Relaxed structures: SrTiPt2Al

One point defect at a time was put into SrTiPt2Al: Al vacancy; Al-on-Ti antisite; Sr vacancy. The perfect cell has 25 atoms. Its lattice was held, and the atoms relaxed.

SrTiPt2Al (I-4m2), relaxed in r2SCAN+D3(BJ):
{"group": "I-4m2", "cell": {"a": 4.171, "c": 11.428}, "sites": [["Al", "2d", 0, 0.5, 0.75], ["Pt", "4e", 0, 0, 0.3803], ["Sr", "2a", 0, 0, 0], ["Ti", "2c", 0, 0.5, 0.25]]}

A neutral Al vacancy in SrTiPt2Al (I-4m2), 25-atom cell, relaxed in r2SCAN:
{"group": "I-4", "cell": {"a": 9.388, "c": 11.481}, "sites": [["Al", "8g", 0.0979, 0.6978, 0.0011], ["Pt", "4f", 0, 0.5, 0.1285], ["Pt", "8g", 0.1023, 0.2009, 0.874], ["Pt", "8g", 0.1041, 0.212, 0.6341], ["Sr", "2d", 0, 0.5, 0.75], ["Sr", "8g", 0.099, 0.1969, 0.251], ["Ti", "2a", 0, 0, 0], ["Ti", "8g", 0.0983, 0.7093, 0.4976]]}

A neutral Al vacancy in SrTiPt2Al (I-4m2), 25-atom cell, relaxed in PBEsol:
{"group": "I-4", "cell": {"a": 9.32, "c": 11.395}, "sites": [["Al", "8g", 0.0978, 0.698, 0.0007], ["Pt", "4f", 0, 0.5, 0.1298], ["Pt", "8g", 0.1022, 0.2007, 0.8724], ["Pt", "8g", 0.1036, 0.2103, 0.6346], ["Sr", "2d", 0, 0.5, 0.75], ["Sr", "8g", 0.0996, 0.1972, 0.2507], ["Ti", "2a", 0, 0, 0], ["Ti", "8g", 0.098, 0.7092, 0.4979]]}

A neutral Al vacancy in SrTiPt2Al (I-4m2), 25-atom cell, relaxed in r2SCAN+D3(BJ):
{"group": "I-4", "cell": {"a": 9.327, "c": 11.428}, "sites": [["Al", "8g", 0.0979, 0.6976, 0.0009], ["Pt", "4f", 0, 0.5, 0.1291], ["Pt", "8g", 0.1024, 0.2009, 0.8735], ["Pt", "8g", 0.1035, 0.211, 0.6347], ["Sr", "2d", 0, 0.5, 0.75], ["Sr", "8g", 0.0991, 0.1971, 0.2507], ["Ti", "2a", 0, 0, 0], ["Ti", "8g", 0.0981, 0.7102, 0.4976]]}

A neutral Al-on-Ti antisite in SrTiPt2Al (I-4m2), 25-atom cell, relaxed in r2SCAN:
{"group": "I-4", "cell": {"a": 9.388, "c": 11.481}, "sites": [["Al", "2c", 0, 0.5, 0.25], ["Al", "2d", 0, 0.5, 0.75], ["Al", "8g", 0.0993, 0.2034, 0.7508], ["Pt", "4e", 0, 0, 0.1212], ["Pt", "8g", 0.1011, 0.7027, 0.6237], ["Pt", "8g", 0.104, 0.6993, 0.3783], ["Sr", "2b", 0, 0, 0.5], ["Sr", "8g", 0.0994, 0.6966, 0.9977], ["Ti", "8g", 0.0954, 0.1997, 0.2517]]}

A neutral Al-on-Ti antisite in SrTiPt2Al (I-4m2), 25-atom cell, relaxed in PBEsol:
{"group": "I-4", "cell": {"a": 9.32, "c": 11.395}, "sites": [["Al", "2c", 0, 0.5, 0.25], ["Al", "2d", 0, 0.5, 0.75], ["Al", "8g", 0.0996, 0.2026, 0.7506], ["Pt", "4e", 0, 0, 0.1198], ["Pt", "8g", 0.1012, 0.7027, 0.6219], ["Pt", "8g", 0.1035, 0.6992, 0.3801], ["Sr", "2b", 0, 0, 0.5], ["Sr", "8g", 0.0992, 0.6969, 0.9976], ["Ti", "8g", 0.0958, 0.1999, 0.2516]]}

A neutral Al-on-Ti antisite in SrTiPt2Al (I-4m2), 25-atom cell, relaxed in r2SCAN+D3(BJ):
{"group": "I-4", "cell": {"a": 9.327, "c": 11.428}, "sites": [["Al", "2c", 0, 0.5, 0.25], ["Al", "2d", 0, 0.5, 0.75], ["Al", "8g", 0.0993, 0.2037, 0.7508], ["Pt", "4e", 0, 0, 0.1205], ["Pt", "8g", 0.1009, 0.7025, 0.6227], ["Pt", "8g", 0.1042, 0.6994, 0.3791], ["Sr", "2b", 0, 0, 0.5], ["Sr", "8g", 0.0993, 0.6967, 0.9978], ["Ti", "8g", 0.0952, 0.1995, 0.2519]]}

A neutral Sr vacancy in SrTiPt2Al (I-4m2), 25-atom cell, relaxed in r2SCAN:
{"group": "I-4", "cell": {"a": 9.388, "c": 11.481}, "sites": [["Al", "2d", 0, 0.5, 0.75], ["Al", "8g", 0.1018, 0.2022, 0.25], ["Pt", "4e", 0, 0, 0.3782], ["Pt", "8g", 0.0971, 0.6996, 0.1189], ["Pt", "8g", 0.1043, 0.6987, 0.878], ["Sr", "8g", 0.1004, 0.7008, 0.5006], ["Ti", "2c", 0, 0.5, 0.25], ["Ti", "8g", 0.0971, 0.1959, 0.7548]]}

A neutral Sr vacancy in SrTiPt2Al (I-4m2), 25-atom cell, relaxed in PBEsol:
{"group": "I-4", "cell": {"a": 9.32, "c": 11.395}, "sites": [["Al", "2d", 0, 0.5, 0.75], ["Al", "8g", 0.1016, 0.2022, 0.2504], ["Pt", "4e", 0, 0, 0.3799], ["Pt", "8g", 0.0969, 0.7001, 0.1175], ["Pt", "8g", 0.1042, 0.6991, 0.8793], ["Sr", "8g", 0.1002, 0.7005, 0.5007], ["Ti", "2c", 0, 0.5, 0.25], ["Ti", "8g", 0.0972, 0.1961, 0.7545]]}

A neutral Sr vacancy in SrTiPt2Al (I-4m2), 25-atom cell, relaxed in r2SCAN+D3(BJ):
{"group": "I-4", "cell": {"a": 9.327, "c": 11.428}, "sites": [["Al", "2d", 0, 0.5, 0.75], ["Al", "8g", 0.1019, 0.2025, 0.2507], ["Pt", "4e", 0, 0, 0.3793], ["Pt", "8g", 0.0963, 0.7004, 0.1178], ["Pt", "8g", 0.1045, 0.6994, 0.8787], ["Sr", "8g", 0.1001, 0.7005, 0.5008], ["Ti", "2c", 0, 0.5, 0.25], ["Ti", "8g", 0.0969, 0.1956, 0.7549]]}
